Relaxed structures: MnOsSi4

In MnOsSi4, every Os atom was replaced by Co or Ni. Each began in the structure of MnOsSi4, and the atoms and the lattice relaxed within its symmetry.

MnOsSi4 (P4/mmm), relaxed in optB86b-vdW (VASP):
{"group": "P4/mmm", "cell": {"a": 2.848, "c": 10.315}, "sites": [["Mn", "1a", 0, 0, 0], ["Os", "1b", 0, 0, 0.5], ["Si", "2h", 0.5, 0.5, 0.1277], ["Si", "2h", 0.5, 0.5, 0.3544]]}

MnCoSi4 (P4/mmm), spin-polarized, relaxed in PBEsol (our DFT code):
{"group": "P4/mmm", "cell": {"a": 2.713, "c": 10.17}, "sites": [["Co", "1b", 0, 0, 0.5], ["Mn", "1a", 0, 0, 0], ["Si", "2h", 0.5, 0.5, 0.134], ["Si", "2h", 0.5, 0.5, 0.3641]]}

MnCoSi4 (P4/mmm), spin-polarized, relaxed in HSE06 (our DFT code):
{"group": "P4/mmm", "cell": {"a": 2.712, "c": 10.207}, "sites": [["Co", "1b", 0, 0, 0.5], ["Mn", "1a", 0, 0, 0], ["Si", "2h", 0.5, 0.5, 0.1337], ["Si", "2h", 0.5, 0.5, 0.3632]]}

MnNiSi4 (P4/mmm), relaxed in optB86b-vdW (VASP):
{"group": "P4/mmm", "cell": {"a": 2.761, "c": 10.233}, "sites": [["Mn", "1a", 0, 0, 0], ["Ni", "1b", 0, 0, 0.5], ["Si", "2h", 0.5, 0.5, 0.131], ["Si", "2h", 0.5, 0.5, 0.3613]]}

MnNiSi4 (P4/mmm), relaxed in HSE06 (our DFT code):
{"group": "P4/mmm", "cell": {"a": 2.736, "c": 10.144}, "sites": [["Mn", "1a", 0, 0, 0], ["Ni", "1b", 0, 0, 0.5], ["Si", "2h", 0.5, 0.5, 0.1279], ["Si", "2h", 0.5, 0.5, 0.3605]]}

MnCoSi4 (P4/mmm), held on the lattice of MnOsSi4, relaxed in r2SCAN (our DFT code):
{"group": "P4/mmm", "cell": {"a": 2.836, "c": 10.24}, "sites": [["Co", "1b", 0, 0, 0.5], ["Mn", "1a", 0, 0, 0], ["Si", "2h", 0.5, 0.5, 0.1311], ["Si", "2h", 0.5, 0.5, 0.3671]]}

MnCoSi4 (P4/mmm), held on the lattice of MnOsSi4, relaxed in PBEsol (our DFT code):
{"group": "P4/mmm", "cell": {"a": 2.822, "c": 10.276}, "sites": [["Co", "1b", 0, 0, 0.5], ["Mn", "1a", 0, 0, 0], ["Si", "2h", 0.5, 0.5, 0.1319], ["Si", "2h", 0.5, 0.5, 0.3664]]}

MnCoSi4 (P4/mmm), held on the lattice of MnOsSi4, relaxed in HSE06 (our DFT code):
{"group": "P4/mmm", "cell": {"a": 2.819, "c": 10.22}, "sites": [["Co", "1b", 0, 0, 0.5], ["Mn", "1a", 0, 0, 0], ["Si", "2h", 0.5, 0.5, 0.1311], ["Si", "2h", 0.5, 0.5, 0.3673]]}
